Nb2W2S3Se5 (P3m1)

The starting structure is that of WSe2 (P6_3/mmc), with 1/2 of the W replaced by Nb and 3/8 of the Se replaced by S in one ordered arrangement.

Method
Structure relaxed by PBE+D3(BJ) in the program GPAW.

Computing times, on virtual CPUs of a shared server
Method | k-points | Work | Runs | Total CPU time
PBE+D3(BJ) (GPAW) | 6×6×1 or 11×11×1 | 3 cells of 12 to 36 atoms, relaxed | 17 | 7.3 h
This crystal was computed as one of a series. A total includes any relaxation, mostly from another method's geometry, and further runs for band edges, spin states, other properties or references, whose cells and meshes can differ.

The formation energy's elemental references include the S8 molecule. The density of states is a broadened average over interpolated bands, and can be 20% or more from the value at the Fermi level itself.

Properties
Property | PBE+D3(BJ)
Formation energy (eV/atom) | −0.824
Density of states within 0.4 eV of E_F (states/eV per atom) | 0.37

The tight-binding model GFN1-xTB disagrees on the density of states within 0.4 eV of E_F, giving 0.54 states/eV per atom.

Structure
Trigonal, P3m1 (No. 156), with a = 3.296 Å, c = 24.900 Å
S 1b (1/3, 2/3, 0.4392), 1a (0, 0, 0.0602), 1b (1/3, 2/3, 0.8102)
Se 1a (0, 0, 0.1888), 1b (1/3, 2/3, 0.3106), 1b (1/3, 2/3, 0.9422), 1a (0, 0, 0.6952), 1a (0, 0, 0.5564)
Nb 1a (0, 0, 0.8719), 1b (1/3, 2/3, 0.6258)
W 1a (0, 0, 0.3785), 1b (1/3, 2/3, 0.1210)